Relaxed structures from a DFT study of H on O's site in LiNbO3 (R3c)

They can include metastable forms and reference structures, such as a clean host or a free molecule. Learned potentials proposed many of the starting structures, and made any amorphous part.

A periodic cell (HLi38Nb38O113, charge +3), relaxed in r2SCAN:
190
Lattice="7.7065 10.3818 4.6279 12.8441 -1.4831 -4.6279 -5.1376 11.8649 -4.6279" pbc="T T T"
O 8.553 8.799 -7.723
O 6.162 10.558 -7.579
O 8.593 11.645 -7.647
Li 10.454 8.814 -6.941
Li 5.124 8.922 -6.911
Nb 7.881 10.049 -6.546
Nb 10.262 5.924 -6.242
Nb 2.562 10.366 -6.241
H 7.523 14.711 -6.198
Nb 10.268 14.817 -6.241
O 9.288 4.558 -5.358
O 6.83 5.766 -5.368
O 11.952 5.754 -5.366
O 4.486 7.495 -5.376
O 9.59 7.473 -5.376
O 1.577 9.015 -5.353
O 11.842 9.026 -5.372
O 6.732 9.073 -5.388
O 4.234 10.214 -5.361
O 9.342 10.238 -5.352
O 1.877 11.928 -5.361
O 12.162 11.924 -5.351
O 4.161 13.446 -5.361
O 6.891 14.639 -5.442
O 11.928 14.622 -5.36
O 11.844 17.911 -5.362
O 12.176 3 -5.331
O -0.894 10.207 -5.346
O 9.227 13.433 -5.34
O 9.579 16.34 -5.333
Li 10.28 2.958 -4.7
Li 12.77 16.265 -4.65
Li 2.597 7.429 -4.599
Li 7.708 7.446 -4.6
Li 12.851 7.442 -4.63
Li -0.008 11.849 -4.629
Li 10.266 11.844 -4.64
Li 7.698 16.445 -4.568
Li 4.947 11.859 -4.492
Nb 15.354 17.582 -4.08
Nb 7.656 4.512 -3.981
Nb 10.246 -0.01 -3.921
Nb 12.822 4.506 -3.935
Nb 0.026 8.91 -3.903
Nb 5.154 8.904 -3.933
Nb 10.271 8.909 -3.923
Nb -2.536 13.313 -3.932
Nb 2.515 13.32 -3.949
Nb 12.842 13.334 -3.908
Nb 10.274 17.812 -3.93
Nb 7.856 13.474 -3.84
Li 12.864 1.433 -3.427
O 6.084 13.141 -3.229
O 10.964 1.541 -3.057
O 8.669 3.069 -3.063
O 6.029 4.272 -3.052
O 6.15 7.545 -3.065
O 11.275 7.552 -3.053
O 5.838 10.479 -3.099
O 10.955 10.45 -3.053
O 3.555 12.004 -3.063
O 8.688 11.977 -3.067
O 16.317 13.146 -3.074
O 3.264 14.88 -3.072
O 13.529 14.899 -3.061
O 0.988 16.418 -3.058
O 6.184 16.424 -3.067
O 16.412 16.381 -3.075
O 3.47 17.602 -3.056
O 8.585 -0.17 -3.039
O 5.798 1.543 -3.049
O 3.554 3.091 -3.035
O 13.748 3.09 -2.976
O 11.169 4.278 -3.03
O 3.27 5.994 -3.035
O 8.39 5.974 -3.036
O 13.54 6.008 -3.043
O 1.011 7.545 -3.034
O -1.654 8.684 -3.046
O 3.493 8.721 -3.044
O 8.601 8.707 -3.048
O 13.748 8.729 -3.044
O 16.11 10.441 -3.048
O 0.698 10.456 -3.04
O -1.566 11.965 -3.039
O 13.834 11.982 -3.036
O 0.875 13.185 -3.04
O 11.169 13.179 -3.035
O -1.924 14.872 -3.035
O 8.506 14.933 -2.956
O 11.295 16.452 -3.048
O 8.608 17.625 -3.034
O 13.773 17.645 -3.046
O 10.96 19.344 -3.04
Li 5.194 14.801 -2.373
Li 7.63 1.452 -2.337
Li 15.419 5.933 -2.31
Li 0.009 5.952 -2.314
Li 5.145 5.954 -2.296
Li 10.299 5.955 -2.295
Li 2.587 10.379 -2.302
Li 7.715 10.38 -2.341
Li 12.846 10.383 -2.308
Li -0.03 14.837 -2.292
Li 15.414 14.78 -2.33
Li 7.711 19.295 -2.307
Li 10.355 14.85 -2.243
Nb 0 2.981 -1.676
Nb 10.096 2.964 -1.723
Nb 2.611 16.202 -1.678
Nb 5.126 2.971 -1.618
Nb 2.579 7.412 -1.597
Nb 7.707 7.419 -1.598
Nb 12.843 7.434 -1.613
Nb 17.993 7.399 -1.61
Nb 0.022 11.871 -1.585
Nb 5.166 11.861 -1.63
Nb 10.291 11.863 -1.6
Nb 15.416 11.85 -1.61
Nb 12.833 16.329 -1.637
Nb 7.714 16.373 -1.554
Nb 5.149 20.745 -1.609
O 6.836 11.706 -0.756
O 4.498 13.437 -0.811
O 1.838 17.8 -0.77
O 4.139 19.365 -0.771
O 1.888 0.05 -0.74
O 4.128 1.607 -0.725
O 1.606 2.79 -0.652
O 6.814 2.78 -0.75
O 4.451 4.501 -0.727
O 9.608 4.474 -0.718
O 1.583 6.056 -0.712
O 6.7 6.059 -0.731
O 11.837 6.071 -0.744
O 4.25 7.234 -0.716
O 9.376 7.22 -0.72
O 14.519 7.226 -0.724
O 17.328 8.944 -0.702
O 1.908 8.97 -0.735
O 7.017 8.963 -0.736
O 12.158 8.968 -0.735
O 4.177 10.53 -0.742
O 9.288 10.503 -0.744
O 14.424 10.501 -0.726
O 19.57 10.545 -0.699
O 1.694 11.698 -0.728
O 11.956 11.688 -0.728
O 17.09 11.672 -0.725
O 9.613 13.419 -0.733
O 14.739 13.407 -0.749
O 1.584 14.937 -0.735
O 6.736 14.963 -0.749
O 11.866 14.978 -0.729
O 4.249 16.146 -0.742
O 9.394 16.178 -0.698
O 7.007 17.889 -0.714
O 1.688 20.575 -0.718
Li 2.572 4.444 -0.009
Li 7.689 4.465 -0.013
Li 5.143 8.897 0.004
Li 10.272 8.9 0
Li 15.407 8.895 0
Li 2.604 13.34 0.009
Li 12.852 13.335 -0.007
Li 7.725 13.357 -0.03
Li 5.163 17.801 0.016
Nb 5.13 5.921 0.714
Nb 10.29 5.927 0.715
Nb 2.579 10.38 0.71
Nb 7.714 10.379 0.69
Nb 12.839 10.373 0.707
Nb 5.145 14.829 0.686
Nb 10.287 14.845 0.71
O 3.441 5.722 1.598
O 5.821 7.457 1.597
O 10.971 7.463 1.587
O 3.581 9.026 1.584
O 8.706 9.025 1.569
O 13.838 9.016 1.586
O 6.051 10.202 1.598
O 11.168 10.186 1.586
O 8.41 11.921 1.579
O 6.129 13.452 1.556
O 8.602 14.673 1.577
O 5.833 16.35 1.584
Li 7.729 7.405 2.207
Li 10.284 11.834 2.291
Li 5.146 11.86 2.321
Li 7.708 10.402 4.341

A periodic cell (HLi38Nb38O113, charge +2, atomic moments summing to 0.9 μB), relaxed in r2SCAN:
190
Lattice="7.7065 10.3818 4.6279 12.8441 -1.4831 -4.6279 -5.1376 11.8649 -4.6279" pbc="T T T"
O 8.534 8.844 -7.736
O 6.174 10.569 -7.59
O 8.586 11.761 -7.476
Li 10.438 8.827 -6.959
Li 5.114 8.921 -6.922
Nb 7.876 10.071 -6.516
Nb 10.384 14.965 -6.369
Nb 2.559 10.371 -6.257
Nb 10.27 5.927 -6.239
H 9.138 12.641 -6.153
O 12.161 3.028 -5.35
O 9.296 4.565 -5.351
O 6.829 5.761 -5.358
O 11.951 5.767 -5.362
O 4.481 7.5 -5.362
O 9.584 7.486 -5.385
O 1.567 9.02 -5.363
O 11.84 9.026 -5.369
O 6.729 9.085 -5.371
O 4.235 10.217 -5.37
O 1.875 11.924 -5.36
O 9.271 13.316 -5.436
O 4.144 13.436 -5.36
O 6.847 14.434 -5.427
O 11.947 14.65 -5.356
O 11.835 17.908 -5.375
O -0.896 10.216 -5.35
O 9.359 10.251 -5.34
O 12.161 11.928 -5.348
O 9.551 16.337 -5.313
Li 7.691 16.366 -4.659
Li 10.278 2.952 -4.635
Li 2.588 7.433 -4.615
Li 7.708 7.415 -4.601
Li 12.85 7.438 -4.631
Li -0.011 11.865 -4.625
Li 12.789 16.298 -4.617
Li 4.912 11.841 -4.482
Li 10.326 11.823 -4.516
Nb 15.366 17.605 -4.066
Nb 2.52 13.334 -3.951
Nb 10.254 -0.018 -3.943
Nb 7.709 4.457 -3.925
Nb 12.841 4.5 -3.934
Nb 0.022 8.92 -3.912
Nb 5.147 8.914 -3.934
Nb 10.281 8.906 -3.933
Nb -2.548 13.332 -3.95
Nb 12.851 13.355 -3.914
Nb 7.769 13.492 -3.855
Nb 10.257 17.784 -3.928
O 8.591 -0.178 -3.054
O 10.931 1.55 -3.099
O 13.867 3.132 -3.081
O 3.262 6.005 -3.05
O 13.536 6.024 -3.05
O 11.265 7.548 -3.053
O 6.145 7.558 -3.062
O 8.6 8.719 -3.051
O 10.952 10.449 -3.053
O 16.102 10.449 -3.052
O 5.829 10.497 -3.102
O 3.551 12.008 -3.051
O 8.674 11.995 -3.106
O 6.066 13.157 -3.123
O 11.163 13.175 -3.054
O 16.315 13.165 -3.063
O 3.257 14.883 -3.065
O 0.983 16.428 -3.062
O 6.175 16.408 -3.077
O 16.417 16.391 -3.069
O 3.468 17.604 -3.062
O 5.804 1.544 -3.036
O 3.561 3.103 -3.042
O 8.704 3.085 -3.03
O 6.038 4.285 -3.045
O 11.201 4.263 -3.012
O 8.401 5.988 -3.044
O 1.009 7.553 -3.048
O -1.657 8.693 -3.048
O 3.48 8.743 -3.048
O 13.738 8.741 -3.041
O 0.689 10.46 -3.039
O -1.579 11.98 -3.041
O 13.835 11.994 -3.04
O 0.87 13.181 -3.041
O -1.936 14.883 -3
O 8.499 14.943 -3.02
O 13.536 14.902 -3.049
O 11.293 16.454 -3.045
O 8.59 17.64 -3.024
O 13.761 17.651 -3.04
O 10.946 19.34 -3.047
Li 12.772 1.64 -2.657
Li 7.711 10.405 -2.356
Li 7.684 1.48 -2.326
Li 10.292 5.926 -2.303
Li 0.017 5.951 -2.32
Li 5.144 5.956 -2.343
Li 15.406 6.013 -2.314
Li 2.572 10.393 -2.303
Li 12.838 10.396 -2.303
Li -0.024 14.824 -2.295
Li 5.166 14.819 -2.326
Li 15.415 14.802 -2.294
Li 10.362 14.858 -2.26
Li 7.703 19.307 -2.306
Nb 2.602 16.232 -1.669
Nb 10.246 2.929 -1.631
Nb -0.01 2.985 -1.62
Nb 5.136 2.982 -1.622
Nb 2.582 7.433 -1.608
Nb 7.731 7.448 -1.624
Nb 12.84 7.437 -1.608
Nb 17.98 7.391 -1.623
Nb 0.007 11.882 -1.595
Nb 5.149 11.862 -1.609
Nb 10.27 11.879 -1.611
Nb 15.414 11.863 -1.611
Nb 12.864 16.337 -1.611
Nb 7.704 16.379 -1.572
Nb 5.144 20.771 -1.612
O 9.272 10.511 -0.76
O 4.478 13.431 -0.779
O 6.727 14.966 -0.754
O 1.836 17.805 -0.762
O 4.131 19.392 -0.757
O 1.854 0.047 -0.694
O 4.138 1.639 -0.69
O 1.646 2.777 -0.704
O 6.822 2.792 -0.744
O 4.444 4.516 -0.726
O 9.638 4.464 -0.717
O 1.581 6.074 -0.746
O 6.727 6.057 -0.744
O 11.848 6.063 -0.741
O 9.386 7.224 -0.726
O 14.516 7.233 -0.738
O 4.258 7.252 -0.74
O 17.317 8.938 -0.712
O 1.896 8.977 -0.733
O 7.02 8.962 -0.74
O 12.146 8.969 -0.729
O 4.162 10.519 -0.734
O 14.414 10.514 -0.731
O 19.551 10.508 -0.744
O 1.684 11.7 -0.73
O 6.825 11.706 -0.743
O 11.934 11.7 -0.731
O 17.089 11.675 -0.739
O 9.589 13.426 -0.742
O 14.743 13.414 -0.737
O 1.575 14.94 -0.742
O 11.854 14.978 -0.74
O 4.247 16.151 -0.744
O 9.38 16.172 -0.709
O 6.996 17.885 -0.718
O 1.673 20.567 -0.726
Li 2.539 4.455 -0.06
Li 7.737 4.445 -0.032
Li 5.139 8.912 0.007
Li 10.264 8.91 0.003
Li 15.402 8.895 0.001
Li 2.59 13.351 0.005
Li 7.715 13.37 0.007
Li 12.846 13.364 -0.01
Li 5.155 17.811 0.023
Nb 5.21 5.941 0.644
Nb 10.298 5.929 0.71
Nb 2.563 10.394 0.708
Nb 7.711 10.398 0.696
Nb 12.835 10.388 0.705
Nb 5.146 14.835 0.697
Nb 10.28 14.851 0.705
O 3.481 5.818 1.589
O 5.84 7.483 1.575
O 10.963 7.461 1.598
O 3.575 9.038 1.576
O 8.713 9.034 1.566
O 13.829 9.025 1.578
O 6.048 10.207 1.591
O 11.163 10.216 1.597
O 8.401 11.925 1.583
O 6.136 13.467 1.563
O 8.606 14.66 1.583
O 5.833 16.365 1.582
Li 7.739 7.427 2.221
Li 5.15 11.87 2.309
Li 10.272 11.879 2.306
Li 7.67 10.37 4.336

A periodic cell (HLi38Nb38O113, charge +3), relaxed in r2SCAN:
190
Lattice="7.7065 10.3818 4.6279 12.8441 -1.4831 -4.6279 -5.1376 11.8649 -4.6279" pbc="T T T"
O 8.575 8.814 -7.722
O 6.171 10.554 -7.58
O 8.569 11.673 -7.623
Li 7.758 13.42 -7.161
Li 10.48 8.817 -6.991
Li 5.114 8.914 -6.918
Nb 7.849 10.042 -6.561
Nb 10.256 14.853 -6.264
Nb 10.274 5.935 -6.244
Nb 2.571 10.378 -6.244
O 12.159 3.04 -5.37
O 9.29 4.582 -5.358
O 6.827 5.757 -5.364
O 11.943 5.778 -5.355
O 4.477 7.489 -5.377
O 9.582 7.519 -5.405
O 1.58 9.022 -5.361
O 6.725 9.055 -5.399
O 11.803 9.057 -5.391
O -0.895 10.216 -5.353
O 4.246 10.217 -5.37
O 1.879 11.929 -5.366
O 12.193 11.947 -5.383
O 9.181 13.428 -5.408
O 4.154 13.453 -5.367
O 6.818 14.579 -5.382
O 11.904 14.629 -5.366
O 11.843 17.912 -5.367
O 9.223 10.37 -5.253
O 9.569 16.361 -5.349
Li 10.379 11.96 -4.783
Li 10.284 2.983 -4.652
Li 7.699 16.462 -4.666
Li 2.59 7.425 -4.614
Li 7.706 7.416 -4.597
Li 12.853 7.445 -4.637
Li -0.018 11.871 -4.632
Li 12.775 16.278 -4.65
Li 4.921 11.844 -4.49
Nb 15.356 17.597 -4.079
H 8.737 11.199 -3.98
Nb 2.524 13.339 -3.959
Nb 7.73 13.612 -3.959
Nb 10.272 0.019 -3.933
Nb 7.687 4.477 -3.943
Nb 12.84 4.485 -3.937
Nb 0.028 8.915 -3.917
Nb 5.149 8.9 -3.936
Nb 10.27 8.878 -3.933
Nb -2.58 13.34 -3.929
Nb 12.85 13.346 -3.921
Nb 10.285 17.811 -3.919
O 8.57 11.866 -3.244
O 6.082 13.141 -3.151
O 5.809 1.543 -3.051
O 3.559 3.088 -3.057
O 8.708 3.078 -3.052
O 13.85 3.115 -3.077
O 6.034 4.273 -3.05
O 3.255 5.982 -3.052
O 1.008 7.548 -3.051
O 6.147 7.544 -3.067
O 11.262 7.551 -3.055
O -1.653 8.688 -3.06
O 3.481 8.724 -3.053
O 8.595 8.719 -3.053
O 13.735 8.725 -3.059
O 5.82 10.477 -3.099
O 10.935 10.45 -3.073
O 3.549 12.008 -3.06
O 0.873 13.185 -3.056
O 11.13 13.154 -3.102
O 16.313 13.158 -3.061
O 3.267 14.888 -3.07
O 13.527 14.902 -3.069
O 0.991 16.423 -3.063
O 6.181 16.424 -3.083
O 11.289 16.447 -3.052
O 16.405 16.397 -3.076
O 3.474 17.609 -3.059
O 13.772 17.646 -3.054
O 8.609 -0.172 -3.048
O 10.992 1.528 -3.037
O 11.18 4.262 -3.035
O 8.398 5.984 -3.045
O 13.528 6.009 -3.045
O 16.103 10.441 -3.041
O 0.69 10.465 -3.042
O -1.592 11.99 -3.043
O 13.828 11.993 -3.037
O -1.922 14.871 -3.036
O 8.49 14.939 -2.989
O 8.606 17.629 -3.045
O 10.966 19.348 -3.044
Li 7.677 1.478 -2.331
Li 0.009 5.944 -2.319
Li 5.139 5.94 -2.31
Li 10.291 5.941 -2.302
Li 15.416 5.94 -2.313
Li 2.59 10.387 -2.335
Li 12.846 10.377 -2.324
Li -0.03 14.841 -2.312
Li 5.17 14.828 -2.333
Li 10.347 14.839 -2.272
Li 15.415 14.801 -2.305
Li 7.714 19.3 -2.312
Li 7.645 10.341 -2.235
Nb 10.191 2.968 -1.67
Nb 2.61 16.222 -1.68
Nb -0.006 2.99 -1.622
Nb 5.114 2.969 -1.615
Nb 2.578 7.422 -1.607
Nb 7.71 7.419 -1.604
Nb 12.861 7.442 -1.612
Nb 17.99 7.406 -1.611
Nb 0.026 11.878 -1.61
Nb 5.151 11.866 -1.618
Nb 10.323 11.855 -1.625
Nb 15.419 11.861 -1.609
Nb 12.849 16.319 -1.62
Nb 7.7 16.386 -1.568
Nb 5.147 20.76 -1.614
O 6.812 2.788 -0.751
O 11.839 6.082 -0.754
O 9.273 10.521 -0.775
O 6.828 11.699 -0.758
O 4.48 13.432 -0.783
O 9.584 13.405 -0.801
O 6.722 14.976 -0.755
O 1.841 17.82 -0.777
O 4.138 19.378 -0.776
O 1.876 0.054 -0.736
O 4.124 1.613 -0.72
O 1.65 2.781 -0.717
O 4.444 4.505 -0.732
O 9.614 4.487 -0.728
O 1.57 6.068 -0.742
O 6.707 6.057 -0.737
O 4.249 7.234 -0.726
O 9.382 7.228 -0.725
O 14.524 7.241 -0.727
O 17.331 8.943 -0.701
O 1.901 8.97 -0.735
O 7.02 8.965 -0.746
O 12.161 8.982 -0.75
O 4.164 10.52 -0.734
O 14.42 10.511 -0.732
O 19.546 10.516 -0.744
O 1.682 11.7 -0.724
O 11.948 11.707 -0.731
O 17.094 11.685 -0.709
O 14.743 13.41 -0.74
O 1.579 14.956 -0.733
O 11.858 14.957 -0.749
O 4.244 16.152 -0.744
O 9.384 16.165 -0.72
O 7.003 17.904 -0.728
O 1.69 20.581 -0.722
Li 2.55 4.455 -0.008
Li 7.699 4.462 -0.021
Li 5.148 8.899 0.006
Li 10.273 8.91 -0.013
Li 15.426 8.905 0
Li 2.595 13.349 0.011
Li 7.716 13.358 -0.013
Li 12.857 13.358 0.011
Li 5.156 17.807 0.012
Nb 5.142 5.929 0.701
Nb 10.293 5.944 0.708
Nb 2.579 10.382 0.708
Nb 7.718 10.393 0.697
Nb 12.851 10.371 0.714
Nb 5.146 14.834 0.699
Nb 10.271 14.836 0.695
O 3.46 5.738 1.604
O 5.823 7.465 1.587
O 10.974 7.475 1.582
O 3.574 9.029 1.589
O 8.715 9.031 1.56
O 13.847 9.017 1.582
O 6.048 10.197 1.59
O 11.171 10.199 1.579
O 8.393 11.927 1.578
O 6.132 13.466 1.561
O 8.596 14.651 1.566
O 5.822 16.372 1.587
Li 7.728 7.418 2.237
Li 5.153 11.862 2.313
Li 10.27 11.863 2.311
Li 7.696 10.408 4.334

A periodic cell (HLi16Nb16O47, charge +3), relaxed in r2SCAN:
80
Lattice="-5.1376 -8.8986 0 -10.2753 0 0 -5.1376 -2.9662 -9.2559" pbc="T T T"
Li -12.781 -7.371 -9.21
Li -7.772 -7.386 -9.232
Nb -18.009 -10.328 -8.563
Nb -15.441 -6.075 -8.635
Nb -12.84 -10.315 -8.532
Nb -10.248 -5.879 -8.541
O -12.129 -8.799 -7.656
O -14.401 -7.294 -7.651
O -9.219 -7.243 -7.673
O -14.57 -4.475 -7.706
O -11.848 -2.833 -7.662
O -9.396 -10.557 -7.603
O -14.504 -10.518 -7.65
O -17.299 -8.847 -7.625
O -11.896 -6.134 -7.634
O -6.757 -6.118 -7.623
O -9.574 -4.351 -7.642
O -6.758 -2.692 -7.349
Li -10.229 -8.785 -7.076
Li -7.745 -4.598 -7.003
Li -15.402 -8.868 -6.874
Li -12.694 -4.543 -6.926
Nb -4.949 -3.261 -6.48
Nb -10.408 -2.895 -6.304
Nb -12.832 -7.419 -6.205
Nb -7.722 -7.427 -6.205
H -7.809 -2.792 -6.134
O -8.782 -8.812 -5.365
O -8.36 -5.837 -5.358
O -8.498 -3.011 -5.433
O -16.096 -10.304 -5.32
O -13.853 -8.753 -5.325
O -11.15 -7.73 -5.329
O -16.327 -7.582 -5.32
O -13.463 -5.849 -5.347
O -11.239 -4.28 -5.339
O -6.076 -4.273 -5.329
O -13.751 -3.105 -5.316
Li -10.256 -5.834 -4.666
Li -15.361 -5.932 -4.579
Li -2.604 -1.472 -4.58
Li -13.039 -10.274 -4.377
Nb -15.435 -8.841 -3.883
Nb -7.651 -4.453 -3.895
Nb -12.818 -4.425 -3.875
Nb -10.158 -8.742 -3.814
O -11.889 -9.114 -3.109
O -9.35 -4.583 -3.063
O -7.006 -2.863 -3.064
O -4.145 -1.341 -3.06
O -6.826 -9.049 -3.003
O -14.729 -7.325 -3.004
O -11.796 -5.81 -3.045
O -6.693 -5.789 -3.001
O -4.215 -4.626 -3.013
O -12.14 -2.887 -3.007
O -9.279 -1.303 -3.003
O -9.453 -7.285 -2.946
Li -12.828 -7.427 -2.356
Li -10.236 -2.915 -2.4
Li -5.103 -2.935 -2.332
Li -7.607 -7.399 -2.212
Nb -10.252 -5.902 -1.592
Nb -5.129 -5.883 -1.575
Nb -7.667 -1.491 -1.584
Nb -2.546 -1.462 -1.576
O -13.463 -8.804 -0.739
O -8.343 -8.815 -0.665
O -6.121 -7.266 -0.687
O -11.232 -7.24 -0.699
O -13.731 -6.09 -0.667
O -8.6 -6.048 -0.665
O -11.011 -4.352 -0.736
O -5.804 -4.356 -0.712
O -8.678 -2.844 -0.732
O -3.552 -2.819 -0.722
O -11.164 -1.623 -0.652
O -6.002 -1.626 -0.699
Li -15.35 -8.867 -0.324
Li -10.238 -8.866 0

A periodic cell (HLi38Nb38O113, charge +3), relaxed in r2SCAN:
190
Lattice="7.7065 10.3818 4.6279 12.8441 -1.4831 -4.6279 -5.1376 11.8649 -4.6279" pbc="T T T"
O 8.533 8.81 -7.745
O 8.542 11.658 -7.63
O 6.066 10.602 -7.422
Li 7.742 13.424 -7.105
Li 5.083 8.739 -7.033
Li 10.437 8.812 -6.941
Nb 7.873 10.041 -6.543
Nb 2.399 10.391 -6.362
Nb 10.251 14.826 -6.254
Nb 10.272 5.91 -6.237
H 4.994 10.547 -6.164
O 4.316 10.326 -5.465
O 12.158 3.024 -5.362
O 9.288 4.559 -5.354
O 6.829 5.75 -5.358
O 11.951 5.754 -5.362
O 4.498 7.514 -5.413
O 9.589 7.476 -5.394
O 1.615 9.023 -5.353
O 11.833 9.022 -5.379
O 6.74 9.051 -5.375
O -0.878 10.197 -5.375
O 9.327 10.233 -5.36
O 1.865 11.911 -5.364
O 12.153 11.92 -5.355
O 4.132 13.441 -5.37
O 9.184 13.414 -5.403
O 6.815 14.495 -5.377
O 11.912 14.619 -5.367
O 11.845 17.903 -5.361
O 9.569 16.341 -5.341
Li 10.239 11.848 -4.65
Li 7.681 16.36 -4.653
Li 10.281 2.973 -4.629
Li 2.612 7.42 -4.625
Li 7.731 7.393 -4.599
Li 12.857 7.427 -4.637
Li -0.043 11.86 -4.607
Li 12.766 16.265 -4.645
Li 4.937 11.927 -4.406
Nb 15.363 17.572 -4.091
Nb 10.257 0.035 -3.953
Nb 7.701 4.441 -3.918
Nb 12.838 4.473 -3.935
Nb 0.013 8.908 -3.904
Nb 5.178 8.863 -3.938
Nb 10.269 8.888 -3.928
Nb -2.584 13.323 -3.922
Nb 2.514 13.328 -3.949
Nb 12.83 13.333 -3.922
Nb 7.808 13.499 -3.865
Nb 10.263 17.793 -3.924
O 6.077 13.113 -3.156
O 8.596 -0.166 -3.063
O 10.979 1.548 -3.069
O 13.855 3.102 -3.076
O 3.27 5.991 -3.054
O 13.533 6 -3.054
O 1.009 7.545 -3.054
O 11.262 7.537 -3.055
O -1.66 8.693 -3.051
O 3.484 8.736 -3.099
O 8.591 8.698 -3.06
O 13.742 8.713 -3.058
O 10.943 10.442 -3.067
O 5.82 10.465 -3.11
O 3.54 12 -3.054
O 8.683 11.981 -3.1
O 11.155 13.181 -3.053
O 16.31 13.15 -3.067
O 3.27 14.872 -3.071
O 13.522 14.893 -3.062
O 0.991 16.412 -3.07
O 6.181 16.407 -3.067
O 16.412 16.383 -3.077
O 3.473 17.596 -3.06
O 13.773 17.609 -3.07
O 10.957 19.346 -3.053
O 5.808 1.528 -3.049
O 3.56 3.078 -3.048
O 8.714 3.076 -3.043
O 6.031 4.255 -3.043
O 11.191 4.26 -3.02
O 8.388 5.977 -3.042
O 6.132 7.525 -3.049
O 16.103 10.432 -3.048
O 0.684 10.461 -3.05
O -1.595 11.973 -3.044
O 13.829 11.983 -3.04
O 0.864 13.178 -3.048
O -1.927 14.853 -3.031
O 8.497 14.944 -2.989
O 11.283 16.454 -3.046
O 8.6 17.632 -3.026
Li 7.702 10.373 -2.362
Li 7.698 1.505 -2.32
Li 0.01 5.938 -2.314
Li 5.143 5.921 -2.295
Li 10.284 5.924 -2.311
Li 15.416 5.93 -2.319
Li 2.578 10.381 -2.327
Li 12.836 10.364 -2.349
Li -0.037 14.835 -2.307
Li 5.182 14.794 -2.347
Li 15.415 14.789 -2.299
Li 7.658 19.261 -2.332
Li 10.351 14.857 -2.246
Nb 2.61 16.198 -1.682
Nb 10.25 2.937 -1.625
Nb -0.008 2.975 -1.615
Nb 5.108 2.962 -1.606
Nb 2.582 7.416 -1.618
Nb 7.723 7.407 -1.597
Nb 12.847 7.416 -1.618
Nb 17.985 7.386 -1.613
Nb 5.163 11.849 -1.615
Nb 0.011 11.869 -1.592
Nb 10.238 11.866 -1.643
Nb 15.405 11.857 -1.623
Nb 12.867 16.297 -1.615
Nb 7.709 16.363 -1.56
Nb 5.15 20.737 -1.62
O 1.91 8.97 -0.751
O 12.157 8.958 -0.75
O 9.285 10.499 -0.757
O 6.836 11.691 -0.751
O 4.49 13.419 -0.786
O 1.838 17.796 -0.782
O 4.147 19.357 -0.775
O 1.89 0.034 -0.738
O 4.121 1.602 -0.713
O 1.646 2.767 -0.715
O 6.804 2.771 -0.747
O 4.437 4.497 -0.728
O 9.623 4.474 -0.721
O 1.581 6.068 -0.747
O 6.708 6.05 -0.734
O 11.849 6.054 -0.745
O 4.25 7.229 -0.73
O 9.389 7.215 -0.723
O 14.52 7.226 -0.735
O 17.342 8.931 -0.695
O 7.024 8.951 -0.743
O 4.169 10.507 -0.738
O 14.423 10.497 -0.737
O 19.548 10.49 -0.728
O 1.681 11.695 -0.727
O 11.941 11.694 -0.746
O 17.089 11.682 -0.724
O 9.597 13.407 -0.742
O 14.738 13.402 -0.741
O 1.575 14.935 -0.743
O 6.734 14.957 -0.742
O 11.854 14.965 -0.735
O 4.245 16.136 -0.746
O 9.388 16.158 -0.704
O 7.014 17.894 -0.726
O 1.687 20.568 -0.72
Li 15.427 8.888 -0.066
Li 2.543 4.448 0.001
Li 7.703 4.455 -0.035
Li 5.146 8.886 0.003
Li 10.274 8.883 -0.01
Li 2.595 13.336 0.001
Li 7.715 13.347 0.012
Li 12.847 13.369 -0.002
Li 5.167 17.785 0.016
Nb 12.785 10.447 0.636
Nb 5.136 5.917 0.705
Nb 10.293 5.909 0.706
Nb 2.576 10.373 0.701
Nb 7.711 10.377 0.691
Nb 5.146 14.818 0.698
Nb 10.273 14.836 0.715
O 3.463 5.724 1.609
O 5.825 7.455 1.588
O 10.963 7.462 1.573
O 3.577 9.022 1.587
O 8.714 9.021 1.569
O 13.815 9.01 1.56
O 6.05 10.187 1.592
O 11.169 10.195 1.574
O 8.386 11.91 1.586
O 6.13 13.454 1.57
O 8.601 14.646 1.59
O 5.826 16.36 1.575
Li 7.73 7.402 2.196
Li 5.153 11.845 2.306
Li 10.261 11.85 2.312
Li 7.722 10.374 4.256
